Relaxed structures from a DFT study of interstitial Al in Si3N4 (P63/m)

They can include metastable forms, forms that only their symmetry keeps from distorting, and reference structures, such as a clean host or a free molecule. Many lattices were held, and may come from another functional.

A supercell with the defect (1 Al, 48 N and 36 Si atoms, charge +3), relaxed in r2SCAN:
85
Lattice="3.8027 -6.5864 5.8111 -7.6053 0 5.8111 -3.8027 -6.5864 -5.8111" pbc="T T T"
Al -3.802 -6.586 -2.905
N -2.905 -8.544 -2.183
N -5.946 -6.385 -2.184
N -2.557 -4.831 -2.184
N -1.025 -10.985 -0.738
Si -3.62 -9.25 -0.688
N -5.199 -8.56 -0.701
N -9.002 -6.793 -0.738
N -1.396 -6.809 -0.701
Si -6.201 -5.412 -0.689
Si -1.588 -5.097 -0.689
N -4.814 -4.39 -0.702
N -1.382 -1.981 -0.738
Si -0.183 -10.509 0.689
N -2.779 -8.774 0.739
Si -9.01 -7.76 0.689
N -6.209 -6.38 0.738
N -2.421 -4.606 0.738
Si -2.216 -1.49 0.689
N -7.624 -8.766 0.751
N -0.004 -8.806 0.751
Si -6.031 -8.104 0.755
Si -1.375 -7.758 0.755
Si -4.003 -3.898 0.755
N -3.78 -2.187 0.751
Si -2.48 -12.015 2.142
Si -9.166 -5.018 2.142
Si 0.237 -2.726 2.142
Si -5.407 -11.648 2.168
N -0.898 -11.215 2.184
N -3.804 -10.966 2.189
Si -3.6 -9.24 2.194
N -5.179 -8.553 2.19
N -9.265 -6.788 2.184
N -1.412 -6.795 2.19
Si -6.203 -5.435 2.194
Si 1.383 -5.445 2.168
Si -1.606 -5.084 2.194
N -7.596 -4.396 2.189
N -4.818 -4.411 2.189
N -0.01 -4.397 2.189
Si -7.385 -2.666 2.168
N -1.246 -1.756 2.184
N -6.229 -11.206 3.622
Si -7.809 -10.519 3.618
N -7.605 -8.793 3.622
N -2.755 -8.789 3.633
N 0.009 -8.775 3.622
Si -6.001 -8.111 3.644
Si 1.606 -8.089 3.618
Si -1.383 -7.728 3.644
N -6.234 -6.393 3.632
N 1.411 -6.377 3.622
N -2.42 -4.578 3.632
Si -4.024 -3.92 3.643
N -6.591 -2.176 3.622
N -3.813 -2.19 3.622
Si -5.206 -1.151 3.618
Si -0.238 -10.446 3.669
Si -8.928 -7.744 3.669
Si -2.242 -1.569 3.669
Si -5.377 -11.655 5.057
N -3.784 -10.993 5.06
Si -3.582 -9.264 5.085
N -5.174 -8.573 5.088
N -1.398 -6.781 5.088
Si -6.232 -5.439 5.084
Si 1.374 -5.415 5.056
Si -1.595 -5.056 5.084
N -7.629 -4.399 5.06
N -4.837 -4.406 5.088
N 0.004 -4.367 5.06
Si -7.406 -2.689 5.057
N -6.21 -11.2 6.513
N -2.769 -8.767 6.535
Si -6.011 -8.117 6.538
Si -1.374 -7.733 6.538
N -6.208 -6.392 6.534
N 1.396 -6.364 6.513
N -2.432 -4.6 6.534
Si -4.024 -3.909 6.538
N -6.595 -2.196 6.513
N -5.186 -8.595 7.99
N -1.372 -6.78 7.99
N -4.851 -4.384 7.99

A supercell with the defect (1 Al, 120 N and 90 Si atoms, charge +3), relaxed in r2SCAN:
211
Lattice="0 -13.1728 0 -11.408 -6.5864 0 0 0 -14.5277" pbc="T T T"
N -10.031 -17.799 -13.809
N -11.397 -15.371 -13.811
N -6.584 -15.357 -13.807
N -3.805 -15.358 -13.811
Si -9.807 -14.689 -13.796
Si -5.192 -14.321 -13.796
N -10.007 -12.966 -13.807
N -2.386 -12.961 -13.809
N -6.225 -11.196 -13.807
Si -7.818 -10.508 -13.796
Si -0.203 -10.5 -13.795
N -10.398 -8.759 -13.809
N -7.613 -8.79 -13.811
N -2.786 -8.747 -13.797
Si -6.031 -8.115 -13.769
Si -1.365 -7.753 -13.769
Si -8.992 -7.747 -13.795
N -6.182 -6.387 -13.797
N -2.44 -4.626 -13.797
Si -4.012 -3.892 -13.769
Si -2.213 -1.512 -13.795
N -3.801 -10.977 -12.363
N -1.017 -10.992 -12.352
N -9.011 -6.796 -12.352
N -7.606 -4.393 -12.363
N -0.001 -4.39 -12.363
N -1.38 -1.971 -12.352
Si -9.197 -18.245 -12.345
Si -7.395 -15.848 -12.344
N -8.976 -15.139 -12.35
N -5.217 -13.377 -12.35
Si -10.027 -12.018 -12.344
Si -2.416 -12.015 -12.345
Si -5.394 -11.653 -12.344
N -8.623 -11.003 -12.35
Si -11.202 -9.258 -12.346
Si -3.593 -9.264 -12.334
N -5.178 -8.561 -12.341
N -1.404 -6.791 -12.341
Si -6.226 -5.429 -12.334
Si -1.589 -5.067 -12.334
N -4.825 -4.408 -12.341
N -10.033 -17.792 -10.898
N -11.405 -15.368 -10.896
N -6.586 -15.351 -10.896
N -3.804 -15.366 -10.896
Si -9.814 -14.69 -10.893
Si -5.187 -14.328 -10.893
N -10.001 -12.966 -10.895
N -2.391 -12.966 -10.898
N -6.228 -11.201 -10.895
Si -7.814 -10.501 -10.893
Si -0.207 -10.498 -10.894
N -10.392 -8.761 -10.898
N -7.606 -8.784 -10.896
N -2.781 -8.761 -10.896
Si -6.017 -8.109 -10.888
Si -8.988 -7.744 -10.894
Si -1.377 -7.743 -10.888
N -6.197 -6.384 -10.896
N -2.43 -4.614 -10.896
Si -4.014 -3.907 -10.888
Si -2.212 -1.517 -10.894
Si -9.199 -18.243 -9.445
Si -7.398 -15.847 -9.444
N -8.98 -15.14 -9.44
N -5.214 -13.38 -9.44
Si -10.025 -12.015 -9.444
Si -2.418 -12.018 -9.445
Si -5.393 -11.656 -9.444
N -11.407 -10.975 -9.442
N -8.622 -10.998 -9.44
N -3.801 -10.98 -9.442
N -1.019 -10.994 -9.443
Si -11.199 -9.258 -9.445
Si -3.591 -9.266 -9.45
N -5.175 -8.559 -9.443
N -9.012 -6.794 -9.443
N -1.409 -6.789 -9.443
Si -6.229 -5.43 -9.45
Si -1.588 -5.064 -9.45
N -7.608 -4.391 -9.442
N -4.824 -4.412 -9.443
N -1.377 -1.972 -9.443
N -10.037 -17.793 -7.989
N -6.588 -15.354 -7.986
Si -9.816 -14.687 -7.993
Si -5.189 -14.331 -7.993
N -10.002 -12.963 -7.986
N -2.388 -12.969 -7.989
N -6.225 -11.202 -7.986
Si -7.811 -10.501 -7.993
Si -0.21 -10.498 -7.994
N -10.391 -8.757 -7.989
N -7.604 -8.783 -7.976
N -2.78 -8.766 -7.997
N 0.001 -8.78 -7.976
Si -6.016 -8.106 -8.004
Si -8.986 -7.742 -7.994
Si -1.38 -7.744 -8.004
N -6.201 -6.383 -7.997
N -2.427 -4.612 -7.997
Si -4.012 -3.909 -8.004
N -3.804 -2.196 -7.975
Si -2.211 -1.52 -7.994
Si -3.594 -9.281 -6.569
Si -6.24 -5.421 -6.569
Si -1.574 -5.058 -6.569
Si -9.207 -18.243 -6.542
N -7.616 -17.561 -6.527
Si -7.402 -15.846 -6.543
N -8.982 -15.134 -6.53
N -5.219 -13.385 -6.529
Si -10.021 -12.012 -6.543
Si -2.414 -12.025 -6.543
Si -5.392 -11.661 -6.543
N -11.4 -10.97 -6.527
N -8.615 -11 -6.529
N -3.8 -10.988 -6.527
N -1.021 -10.989 -6.531
Si -11.196 -9.251 -6.543
N -5.165 -8.547 -6.542
N -9.006 -6.794 -6.531
N -1.424 -6.786 -6.542
N -4.819 -4.426 -6.542
N -1.381 -1.977 -6.531
N -10.042 -17.785 -5.079
N -6.577 -15.377 -5.078
Si -9.817 -14.682 -5.089
Si -5.193 -14.334 -5.089
N -10.028 -12.961 -5.078
N -2.393 -12.977 -5.079
N -6.21 -11.181 -5.077
Si -7.806 -10.504 -5.089
Si -0.217 -10.489 -5.087
N -10.381 -8.757 -5.079
N -7.582 -8.784 -5.054
N -2.783 -8.782 -5.102
N -0.01 -8.761 -5.054
Si -6.018 -8.085 -5.127
Si -1.397 -7.756 -5.127
Si -8.975 -7.741 -5.087
N -6.213 -6.372 -5.102
N -2.411 -4.606 -5.102
Si -3.993 -3.919 -5.127
N -3.816 -2.215 -5.054
Si -2.216 -1.53 -5.087
Si -3.559 -9.315 -3.67
Si -6.287 -5.434 -3.67
Si -1.562 -5.011 -3.67
Si -9.212 -18.24 -3.635
N -7.609 -17.557 -3.612
Si -7.401 -15.829 -3.632
N -8.979 -15.133 -3.631
N -5.222 -13.383 -3.631
Si -10.007 -12.022 -3.632
Si -2.413 -12.031 -3.635
Si -5.408 -11.669 -3.632
N -11.4 -10.978 -3.612
N -8.615 -11.004 -3.631
N -3.807 -10.984 -3.612
N -1.045 -10.965 -3.627
Si -11.19 -9.248 -3.635
N -5.045 -8.346 -3.626
N -8.973 -6.786 -3.627
N -1.658 -6.783 -3.626
N -4.705 -4.631 -3.626
N -1.39 -2.009 -3.627
Al -3.803 -6.587 -2.905
N -10.034 -17.8 -2.179
N -11.404 -15.375 -2.199
N -6.56 -15.381 -2.184
N -3.798 -15.361 -2.199
Si -9.801 -14.692 -2.175
Si -5.192 -14.315 -2.175
N -10.04 -12.974 -2.184
N -2.384 -12.963 -2.179
N -6.215 -11.164 -2.184
Si -7.823 -10.512 -2.175
Si -0.204 -10.517 -2.179
N -10.398 -8.756 -2.179
N -7.613 -8.782 -2.199
N -2.9 -8.542 -2.185
Si -9.006 -7.738 -2.179
N -5.947 -6.39 -2.185
N -2.56 -4.828 -2.185
Si -2.198 -1.504 -2.179
Si -6.043 -8.162 -2.141
Si -1.318 -7.739 -2.141
Si -4.047 -3.858 -2.141
N -3.789 -10.958 -0.756
N -7.595 -4.413 -0.756
N -0.023 -4.389 -0.756
Si -9.197 -18.251 -0.722
Si -7.388 -15.857 -0.723
N -8.972 -15.148 -0.732
N -5.212 -13.369 -0.732
Si -10.038 -12.019 -0.723
Si -2.412 -12.012 -0.722
Si -5.39 -11.643 -0.723
N -8.632 -11.002 -0.732
N -1.028 -10.969 -0.733
Si -11.207 -9.256 -0.722
Si -3.612 -9.254 -0.683
N -5.194 -8.567 -0.708
N -8.985 -6.799 -0.733
N -1.392 -6.801 -0.708
Si -6.208 -5.417 -0.683
Si -1.588 -5.088 -0.683
N -4.822 -4.391 -0.708
N -1.395 -1.993 -0.733

A supercell with the defect (1 Al, 48 N and 36 Si atoms, charge +3), relaxed in HSE06:
85
Lattice="3.7991 -6.5802 5.8041 -7.5982 0 5.8041 -3.7991 -6.5802 -5.8041" pbc="T T T"
Al -3.799 -6.581 -2.901
N -2.905 -8.53 -2.18
N -5.934 -6.38 -2.18
N -2.557 -4.832 -2.18
N -1.025 -10.976 -0.737
Si -3.615 -9.241 -0.687
N -5.193 -8.553 -0.699
N -8.993 -6.785 -0.737
N -1.394 -6.802 -0.7
Si -6.194 -5.409 -0.687
Si -1.587 -5.092 -0.687
N -4.809 -4.387 -0.7
N -1.379 -1.98 -0.737
Si -0.183 -10.501 0.688
N -2.774 -8.765 0.738
Si -9.002 -7.752 0.688
N -6.203 -6.376 0.738
N -2.419 -4.601 0.738
Si -2.212 -1.489 0.688
N -7.618 -8.758 0.751
N -0.004 -8.799 0.751
Si -6.026 -8.099 0.755
Si -1.371 -7.75 0.755
Si -4 -3.893 0.755
N -3.775 -2.185 0.751
Si -2.476 -12.007 2.14
Si -9.16 -5.013 2.141
Si 0.24 -2.722 2.141
Si -5.4 -11.635 2.166
N -0.893 -11.211 2.181
N -3.797 -10.957 2.187
Si -3.594 -9.233 2.192
N -5.173 -8.547 2.188
N -9.262 -6.781 2.181
N -1.409 -6.788 2.188
Si -6.198 -5.432 2.192
Si 1.379 -5.44 2.165
Si -1.604 -5.077 2.192
N -7.59 -4.394 2.188
N -4.815 -4.407 2.188
N -0.01 -4.391 2.188
Si -7.375 -2.666 2.166
N -1.241 -1.749 2.181
N -6.223 -11.194 3.618
Si -7.803 -10.509 3.613
N -7.599 -8.784 3.618
N -2.749 -8.781 3.629
N 0.01 -8.77 3.618
Si -5.996 -8.106 3.64
Si 1.605 -8.084 3.614
Si -1.379 -7.721 3.64
N -6.229 -6.389 3.628
N 1.409 -6.373 3.618
N -2.418 -4.571 3.628
Si -4.022 -3.915 3.64
N -6.582 -2.174 3.618
N -3.807 -2.187 3.618
Si -5.199 -1.149 3.614
Si -0.239 -10.439 3.665
Si -8.921 -7.734 3.665
Si -2.237 -1.568 3.665
Si -5.371 -11.643 5.05
N -3.779 -10.984 5.054
Si -3.576 -9.256 5.079
N -5.168 -8.567 5.082
N -1.395 -6.773 5.082
Si -6.228 -5.436 5.079
Si 1.371 -5.411 5.05
Si -1.593 -5.049 5.079
N -7.622 -4.396 5.054
N -4.834 -4.402 5.082
N 0.004 -4.362 5.054
Si -7.397 -2.688 5.051
N -6.204 -11.189 6.505
N -2.764 -8.759 6.527
Si -6.005 -8.112 6.531
Si -1.37 -7.725 6.531
N -6.203 -6.388 6.527
N 1.395 -6.359 6.505
N -2.43 -4.595 6.527
Si -4.022 -3.905 6.531
N -6.587 -2.194 6.505
N -5.18 -8.59 7.981
N -1.368 -6.772 7.981
N -4.848 -4.38 7.981

A supercell with the defect (1 Al, 48 N and 36 Si atoms, charge +3), relaxed in PBEsol:
85
Lattice="3.8129 -6.6042 5.8211 -7.6259 0 5.8211 -3.8129 -6.6042 -5.8211" pbc="T T T"
Al -3.813 -6.605 -2.91
N -2.904 -8.56 -2.186
N -5.959 -6.414 -2.186
N -2.574 -4.84 -2.186
N -1.041 -11.016 -0.74
Si -3.615 -9.277 -0.691
N -5.203 -8.591 -0.701
N -9.019 -6.799 -0.739
N -1.398 -6.815 -0.701
Si -6.226 -5.44 -0.691
Si -1.598 -5.097 -0.69
N -4.838 -4.408 -0.701
N -1.379 -1.999 -0.74
Si -0.198 -10.537 0.692
N -2.772 -8.798 0.741
Si -9.026 -7.769 0.692
N -6.233 -6.41 0.741
N -2.434 -4.606 0.741
Si -2.215 -1.508 0.692
N -7.644 -8.79 0.754
N -0.004 -8.83 0.754
Si -6.043 -8.139 0.757
Si -1.369 -7.768 0.757
Si -4.027 -3.907 0.757
N -3.79 -2.193 0.754
Si -2.495 -12.062 2.148
Si -9.198 -5.016 2.148
Si 0.255 -2.735 2.148
Si -5.424 -11.666 2.172
N -0.908 -11.253 2.187
N -3.813 -10.995 2.193
Si -3.596 -9.267 2.198
N -5.185 -8.585 2.195
N -9.292 -6.795 2.188
N -1.413 -6.803 2.195
Si -6.227 -5.461 2.198
Si 1.377 -5.469 2.172
Si -1.615 -5.086 2.198
N -7.615 -4.409 2.193
N -4.841 -4.427 2.194
N -0.011 -4.41 2.193
Si -7.391 -2.678 2.172
N -1.239 -1.765 2.187
N -6.254 -11.229 3.628
Si -7.842 -10.546 3.625
N -7.625 -8.818 3.629
N -2.746 -8.816 3.64
N 0.011 -8.799 3.629
Si 1.615 -8.124 3.625
N -6.262 -6.423 3.639
N 1.413 -6.406 3.628
N -2.431 -4.574 3.639
N -6.597 -2.178 3.628
N -3.824 -2.196 3.629
Si -5.211 -1.144 3.625
Si -0.255 -10.474 3.674
Si -6.014 -8.147 3.651
Si -8.943 -7.751 3.675
Si -1.376 -7.74 3.651
Si -4.048 -3.927 3.651
Si -2.24 -1.588 3.674
Si -5.396 -11.674 5.066
N -3.794 -11.023 5.068
Si -3.577 -9.292 5.094
N -5.179 -8.606 5.098
N -1.397 -6.787 5.098
Si -6.258 -5.465 5.094
Si 1.37 -5.441 5.066
Si -1.603 -5.056 5.094
N -7.648 -4.411 5.069
N -4.863 -4.421 5.097
N 0.004 -4.38 5.068
Si -7.412 -2.698 5.066
N -6.236 -11.222 6.523
N -2.763 -8.788 6.546
Si -6.023 -8.153 6.55
Si -1.367 -7.744 6.55
N -6.228 -6.422 6.546
N 1.398 -6.394 6.523
N -2.446 -4.603 6.546
Si -4.048 -3.917 6.55
N -6.601 -2.197 6.524
N -5.194 -8.635 8.004
N -1.364 -6.786 8.004
N -4.88 -4.393 8.004
